Relaxed structures: Ta5W

One point defect at a time was put into Ta5W: Ta vacancy (next to 12 Ta and 2 W); W vacancy; Ta-on-W antisite. The perfect cell has 24 atoms. Its lattice was held, and the atoms relaxed.

Ta5W (Cmmm), relaxed in r2SCAN:
{"group": "Cmmm", "cell": {"a": 4.635, "b": 13.992, "c": 3.265}, "sites": [["Ta", "2a", 0, 0, 0], ["Ta", "4i", 0, 0.3387, 0], ["Ta", "4j", 0, 0.1694, 0.5], ["W", "2c", 0, 0.5, 0.5]]}

Ta5W (Cmmm), relaxed in PBEsol:
{"group": "Cmmm", "cell": {"a": 4.613, "b": 13.845, "c": 3.246}, "sites": [["Ta", "2a", 0, 0, 0], ["Ta", "4i", 0, 0.3381, 0], ["Ta", "4j", 0, 0.1688, 0.5], ["W", "2c", 0, 0.5, 0.5]]}

A neutral Ta vacancy (next to 12 Ta and 2 W) in Ta5W (Cmmm), 24-atom cell, relaxed in r2SCAN (doubtful: the result may have an error that comes from the set-up or the analysis):
23
Lattice="4.6347 0 6.5292 -4.6347 0 6.5292 2.3174 -6.9959 3.2646" pbc="T T T"
Ta 2.307 -6.948 3.253
Ta 0 -0.037 3.265
Ta 2.308 -2.248 3.369
Ta 2.33 -4.639 4.88
W -2.324 -0.051 4.918
W 2.323 -0.011 4.906
Ta -0.15 -2.382 5.005
Ta 0.058 -4.796 6.531
Ta 4.577 -4.796 6.527
Ta 2.317 -2.27 6.529
Ta -2.302 -4.531 8.069
Ta -0.145 -2.372 8.088
Ta 4.785 -2.382 8.053
W -2.311 -0.051 8.14
Ta 2.305 -4.639 8.178
W 2.312 -0.011 8.152
Ta 2.327 -2.248 9.689
Ta 2.328 -6.948 9.806
Ta 0 -4.72 9.794
Ta 4.635 -4.706 9.794
Ta 0 -0.002 9.794
Ta 2.302 -4.531 11.518
Ta 0.145 -2.372 11.499

A neutral Ta vacancy (next to 12 Ta and 2 W) in Ta5W (Cmmm), 24-atom cell, relaxed in PBEsol (doubtful: the result may have an error that comes from the set-up or the analysis):
23
Lattice="4.6129 0 6.4926 -4.6129 0 6.4926 2.3064 -6.9223 3.2463" pbc="T T T"
Ta 2.297 -6.88 3.232
Ta 0 -0.035 3.246
Ta 2.298 -2.236 3.339
Ta 2.319 -4.596 4.851
W -2.317 -0.046 4.893
W 2.312 -0.013 4.877
Ta -0.137 -2.348 4.965
Ta 0.053 -4.734 6.498
Ta 4.56 -4.734 6.487
Ta 2.306 -2.252 6.493
Ta -2.291 -4.497 8.031
Ta 4.75 -2.348 8.02
Ta 2.294 -4.596 8.134
Ta -0.129 -2.337 8.058
W -2.296 -0.046 8.092
W 2.301 -0.013 8.108
Ta 2.314 -2.236 9.646
Ta 0 -4.666 9.739
Ta 4.613 -4.652 9.739
Ta 0 0 9.739
Ta 2.316 -6.88 9.753
Ta 2.291 -4.497 11.447
Ta 0.129 -2.337 11.42

A neutral W vacancy in Ta5W (Cmmm), 24-atom cell, relaxed in r2SCAN:
{"group": "C2/m", "cell": {"a": 8.007, "b": 13.992, "c": 8.007, "beta": 109.26}, "sites": [["Ta", "4g", 0, 0.3297, 0], ["Ta", "4h", 0, 0.1672, 0.5], ["Ta", "4i", 0.1233, 0, 0.3651], ["Ta", "4i", 0.1326, 0.5, 0.8784], ["Ta", "8j", 0.1199, 0.1531, 0.8806], ["Ta", "8j", 0.1267, 0.3388, 0.373], ["Ta", "8j", 0.2421, 0.3274, 0.7447], ["W", "2d", 0, 0.5, 0.5], ["W", "4i", 0.2482, 0.5, 0.2531]]}

A neutral W vacancy in Ta5W (Cmmm), 24-atom cell, relaxed in PBEsol:
{"group": "C2/m", "cell": {"a": 7.964, "b": 13.845, "c": 7.964, "beta": 109.21}, "sites": [["Ta", "4g", 0, 0.3336, 0], ["Ta", "4h", 0, 0.1696, 0.5], ["Ta", "4i", 0.1226, 0.5, 0.8657], ["Ta", "4i", 0.1319, 0, 0.3787], ["Ta", "8j", 0.1214, 0.3451, 0.3808], ["Ta", "8j", 0.126, 0.1619, 0.8729], ["Ta", "8j", 0.2432, 0.1718, 0.2452], ["W", "2a", 0, 0, 0], ["W", "4i", 0.2476, 0, 0.7531]]}

A neutral Ta-on-W antisite in Ta5W (Cmmm), 24-atom cell, relaxed in r2SCAN:
{"group": "C2/m", "cell": {"a": 8.007, "b": 13.992, "c": 8.007, "beta": 109.26}, "sites": [["Ta", "2a", 0, 0, 0], ["Ta", "4g", 0, 0.3306, 0], ["Ta", "4h", 0, 0.1697, 0.5], ["Ta", "4i", 0.1207, 0.5, 0.8736], ["Ta", "4i", 0.1262, 0, 0.3794], ["Ta", "8j", 0.1244, 0.3385, 0.3758], ["Ta", "8j", 0.1271, 0.1634, 0.8728], ["Ta", "8j", 0.2476, 0.1679, 0.2483], ["W", "2d", 0, 0.5, 0.5], ["W", "4i", 0.2491, 0, 0.7515]]}

A neutral Ta-on-W antisite in Ta5W (Cmmm), 24-atom cell, relaxed in PBEsol:
{"group": "C2/m", "cell": {"a": 7.964, "b": 13.845, "c": 7.964, "beta": 109.21}, "sites": [["Ta", "2d", 0, 0.5, 0.5], ["Ta", "4g", 0, 0.331, 0], ["Ta", "4h", 0, 0.1687, 0.5], ["Ta", "4i", 0.1211, 0, 0.3737], ["Ta", "4i", 0.1261, 0.5, 0.8789], ["Ta", "8j", 0.1246, 0.1622, 0.8757], ["Ta", "8j", 0.1268, 0.3361, 0.373], ["Ta", "8j", 0.2482, 0.3326, 0.7486], ["W", "2a", 0, 0, 0], ["W", "4i", 0.2493, 0.5, 0.2512]]}
